Computed properties of CoGeO2 (Cm)

CoGeO2 was built from MnGeO2 (Cmc21) by replacing Mn by Co.

VASP relaxed the cell in r2SCAN+rVV10, with PBE PAW potentials (O, Co, Ge_d), a 520 eV cutoff, Gaussian smearing of 0.1 eV. A copy was also relaxed with rev-vdW-DF2 (VASP).

Computing times, on virtual CPUs of a shared Intel Xeon server
Method | k-points | One run
r2SCAN+rVV10 (VASP) | 11×8×11 | 20 min on 16 CPUs
rev-vdW-DF2 (VASP) | 11×8×11 | 3 min on 12 CPUs
One run is the wall time to compute the 8-atom cell from scratch, at fixed geometry with those k-points, plus any analysis of its bands, orbitals and charges, which differs between methods.

To within 0.02 Å, the relaxed crystal has the higher symmetry Cmc21. A machine-learned potential finds that this structure, once disturbed, distorts and gains at least 20 meV per atom. In a test of crystals so near a higher symmetry, about one in twenty had stopped over 1 meV per atom short of its minimum. The density of states is a broadened average over interpolated bands, and can be 20% or more from the value at the Fermi level itself. Bulk CoGeO2 was computed with one antiparallel order, which can lower its symmetry. At its relaxed geometry under rev-vdW-DF2, the parallel order ends about 20 meV per magnetic atom lower, so the moment, gap and stability given are not the ground state's. That test may not hold for r2SCAN+rVV10, which finds much larger moments.

The crystal is monoclinic (Cm). Its primitive cell in fractional coordinates:
a, b, c = 2.816, 4.247, 7.376 Å; α, β, γ = 90.02°, 79°, 90°
O 0.0651 0.8046 0.8698
O 0.9349 0.3035 0.1302
O 0.2849 0.2664 0.4302
O 0.7151 0.7665 0.5698
Co 0.1679 0.4801 0.6641
Co 0.8321 0.98 0.3359
Ge 0.3856 0.5459 0.2287
Ge 0.6144 0.0466 0.7712

Band gap (eV): r2SCAN+rVV10 gives 0.18, rev-vdW-DF2 gives 0.00
Formation energy (eV/atom): r2SCAN+rVV10 gives −1.166, rev-vdW-DF2 gives −1.092
Volume per atom (Å³): r2SCAN+rVV10 gives 10.82, rev-vdW-DF2 gives 10.95
Density of states at E_F (states/eV per atom): rev-vdW-DF2 gives 0.30

The r2SCAN+rVV10 gap is so narrow that the bands may be crossed or inverted. PBEsol+DMFT in the program w2dynamics has no result, as its moments came out too far above those with which the cell was relaxed.